Cd2PbSe3 (I-4m2)

This crystal was built from Cd2ZnSe3 (I-4m2; itself made from CdSe by substitution) by replacing Zn by Pb.

Structure relaxed by PBEsol in the program VASP. Also run on that structure: the hybrid HSE06 (VASP). Relaxed separately: the machine-learned potential PET-OMAD-S and MS2 (GPAW).

Computing times, on virtual CPUs of a shared server
Method | k-points | One run
PBEsol (VASP) | 6×6×6 | not given
MS2 (GPAW) | 6×6×6 | 6.6 min on 8 CPUs
HSE06 (VASP) | 3×3×3 | not given
PET-OMAD-S | n/a | under 1 s on 1 CPU
One run is the wall time to compute the 6-atom cell from scratch, at fixed geometry with those k-points, plus any analysis of its bands, orbitals and charges, which differs between methods.

A machine-learned potential finds that this structure, once disturbed, distorts and gains at least 22 meV per atom. The HSE06 k-mesh misses a band edge, which was reached by a step of 0.44 eV along the PBEsol bands. Spin-orbit coupling is left out of the properties listed below, though the crystal holds Pb.

Property | Method and value
Band gap (eV) | PBEsol gives 0.90, HSE06 gives 1.60, MS2 gives 1.16
Formation energy (eV/atom) | PBEsol gives −0.436, PET-OMAD-S gives −0.449, MS2 gives −0.440
Volume per atom (Å³) | PBEsol gives 31.52, PET-OMAD-S gives 31.38, MS2 gives 31.80
Harmonic-mean electron mass (m_e) | PBEsol gives 0.245, MS2 gives 0.268
Highest TO phonon at Γ (cm⁻¹) | PBEsol gives 178, PET-OMAD-S gives 176

In PBEsol the gap is direct; the valence edge is mainly Se p; the conduction edge is mainly Pb p, Se s and Cd s.

At 0 K, PBEsol finds it unstable against strain.

data_Cd2PbSe3
_symmetry_space_group_name_H-M 'I-4m2'
_symmetry_Int_Tables_number 119
_cell_length_a 4.421
_cell_length_b 4.421
_cell_length_c 19.35
_cell_angle_alpha 90
_cell_angle_beta 90
_cell_angle_gamma 90
loop_
_atom_site_label
_atom_site_fract_x
_atom_site_fract_y
_atom_site_fract_z
Pb1 0 0 0.5
Se1 0 0.5 0.25
Se2 0.5 0 0.0987
Cd1 0 0 0.1745

Cd has 4 Se at 2.65 Å; Pb has 4 Se at 2.92 Å.